Relaxed structures: Al4C2Sn

In Al4C2Sn, every Al atom was replaced by B or In. Each began in the structure of Al4C2Sn, and the atoms and the lattice relaxed within its symmetry.

Al4C2Sn (R3m), unstable to distortion according to a learned potential, relaxed in rev-vdW-DF2 (Quantum ESPRESSO):
{"group": "R3m", "cell": {"a": 3.261, "c": 35.851}, "sites": [["Al", "3a", 0, 0, 0.1071], ["Al", "3a", 0, 0, 0.3214], ["Al", "3a", 0, 0, 0.7114], ["Al", "3a", 0, 0, 0.8309], ["C", "3a", 0, 0, 0.0182], ["C", "3a", 0, 0, 0.7665], ["Sn", "3a", 0, 0, 0.2445]]}
